Relaxed structures: ZnCdHg2S2Te2

Biaxial strain was applied to ZnCdHg2S2Te2 in the (0001) plane. Positive strain is tensile. Indices refer to the conventional cell of the ordered crystal (P3m1). The atoms and the rest of the lattice relaxed, so that the only stress is the imposed one.

ZnCdHg2S2Te2 (P3m1), relaxed in LDA (VASP):
{"group": "P3m1", "cell": {"a": 4.249, "c": 27.927}, "sites": [["Cd", "1a", 0, 0, 0.628], ["Cd", "1a", 0, 0, 0.8865], ["Hg", "1c", "2/3", "1/3", 0.0038], ["Hg", "1c", "2/3", "1/3", 0.2454], ["Hg", "1c", "2/3", "1/3", 0.4865], ["Hg", "1c", "2/3", "1/3", 0.7448], ["S", "1a", 0, 0, 0.2166], ["S", "1a", 0, 0, 0.4584], ["S", "1a", 0, 0, 0.7169], ["S", "1a", 0, 0, 0.9751], ["Te", "1c", "2/3", "1/3", 0.1031], ["Te", "1c", "2/3", "1/3", 0.3447], ["Te", "1c", "2/3", "1/3", 0.5857], ["Te", "1c", "2/3", "1/3", 0.844], ["Zn", "1a", 0, 0, 0.1344], ["Zn", "1a", 0, 0, 0.376]]}

ZnCdHg2S2Te2 (P3m1), -2% biaxial strain in the (0001) plane, relaxed in LDA (VASP):
{"group": "P3m1", "cell": {"a": 4.164, "c": 28.364}, "sites": [["Cd", "1a", 0, 0, 0.6288], ["Cd", "1a", 0, 0, 0.8875], ["Hg", "1c", "2/3", "1/3", 0.0052], ["Hg", "1c", "2/3", "1/3", 0.2464], ["Hg", "1c", "2/3", "1/3", 0.4873], ["Hg", "1c", "2/3", "1/3", 0.7459], ["S", "1a", 0, 0, 0.2158], ["S", "1a", 0, 0, 0.4572], ["S", "1a", 0, 0, 0.7159], ["S", "1a", 0, 0, 0.9745], ["Te", "1c", "2/3", "1/3", 0.1024], ["Te", "1c", "2/3", "1/3", 0.3438], ["Te", "1c", "2/3", "1/3", 0.5845], ["Te", "1c", "2/3", "1/3", 0.8431], ["Zn", "1a", 0, 0, 0.1352], ["Zn", "1a", 0, 0, 0.3765]]}

ZnCdHg2S2Te2 (P3m1), -1% biaxial strain in the (0001) plane, relaxed in LDA (VASP):
{"group": "P3m1", "cell": {"a": 4.206, "c": 28.144}, "sites": [["Cd", "1a", 0, 0, 0.6284], ["Cd", "1a", 0, 0, 0.887], ["Hg", "1c", "2/3", "1/3", 0.0045], ["Hg", "1c", "2/3", "1/3", 0.2459], ["Hg", "1c", "2/3", "1/3", 0.4869], ["Hg", "1c", "2/3", "1/3", 0.7453], ["S", "1a", 0, 0, 0.2162], ["S", "1a", 0, 0, 0.4578], ["S", "1a", 0, 0, 0.7164], ["S", "1a", 0, 0, 0.9748], ["Te", "1c", "2/3", "1/3", 0.1028], ["Te", "1c", "2/3", "1/3", 0.3443], ["Te", "1c", "2/3", "1/3", 0.5851], ["Te", "1c", "2/3", "1/3", 0.8436], ["Zn", "1a", 0, 0, 0.1348], ["Zn", "1a", 0, 0, 0.3762]]}

ZnCdHg2S2Te2 (P3m1), +1% biaxial strain in the (0001) plane, relaxed in LDA (VASP):
{"group": "P3m1", "cell": {"a": 4.291, "c": 27.715}, "sites": [["Cd", "1a", 0, 0, 0.6276], ["Cd", "1a", 0, 0, 0.8859], ["Hg", "1c", "2/3", "1/3", 0.0031], ["Hg", "1c", "2/3", "1/3", 0.2449], ["Hg", "1c", "2/3", "1/3", 0.4862], ["Hg", "1c", "2/3", "1/3", 0.7443], ["S", "1a", 0, 0, 0.217], ["S", "1a", 0, 0, 0.459], ["S", "1a", 0, 0, 0.7173], ["S", "1a", 0, 0, 0.9754], ["Te", "1c", "2/3", "1/3", 0.1033], ["Te", "1c", "2/3", "1/3", 0.3452], ["Te", "1c", "2/3", "1/3", 0.5864], ["Te", "1c", "2/3", "1/3", 0.8445], ["Zn", "1a", 0, 0, 0.134], ["Zn", "1a", 0, 0, 0.3759]]}

ZnCdHg2S2Te2 (P3m1), +2% biaxial strain in the (0001) plane, relaxed in LDA (VASP):
{"group": "P3m1", "cell": {"a": 4.334, "c": 27.505}, "sites": [["Cd", "1a", 0, 0, 0.6272], ["Cd", "1a", 0, 0, 0.8853], ["Hg", "1c", "2/3", "1/3", 0.0025], ["Hg", "1c", "2/3", "1/3", 0.2444], ["Hg", "1c", "2/3", "1/3", 0.4859], ["Hg", "1c", "2/3", "1/3", 0.7438], ["S", "1a", 0, 0, 0.2174], ["S", "1a", 0, 0, 0.4595], ["S", "1a", 0, 0, 0.7177], ["S", "1a", 0, 0, 0.9756], ["Te", "1c", "2/3", "1/3", 0.1037], ["Te", "1c", "2/3", "1/3", 0.3457], ["Te", "1c", "2/3", "1/3", 0.587], ["Te", "1c", "2/3", "1/3", 0.8449], ["Zn", "1a", 0, 0, 0.1337], ["Zn", "1a", 0, 0, 0.3757]]}

ZnCdHg2S2Te2 (P3m1), +2% biaxial strain in the (0001) plane, other dimensions held, relaxed in LDA (VASP):
{"group": "P3m1", "cell": {"a": 4.334, "c": 27.929}, "sites": [["Cd", "1a", 0, 0, 0.6274], ["Cd", "1a", 0, 0, 0.8856], ["Hg", "1c", "2/3", "1/3", 0.0031], ["Hg", "1c", "2/3", "1/3", 0.245], ["Hg", "1c", "2/3", "1/3", 0.4864], ["Hg", "1c", "2/3", "1/3", 0.7444], ["S", "1a", 0, 0, 0.2169], ["S", "1a", 0, 0, 0.459], ["S", "1a", 0, 0, 0.7171], ["S", "1a", 0, 0, 0.9751], ["Te", "1c", "2/3", "1/3", 0.1033], ["Te", "1c", "2/3", "1/3", 0.3453], ["Te", "1c", "2/3", "1/3", 0.5867], ["Te", "1c", "2/3", "1/3", 0.8446], ["Zn", "1a", 0, 0, 0.1341], ["Zn", "1a", 0, 0, 0.376]]}
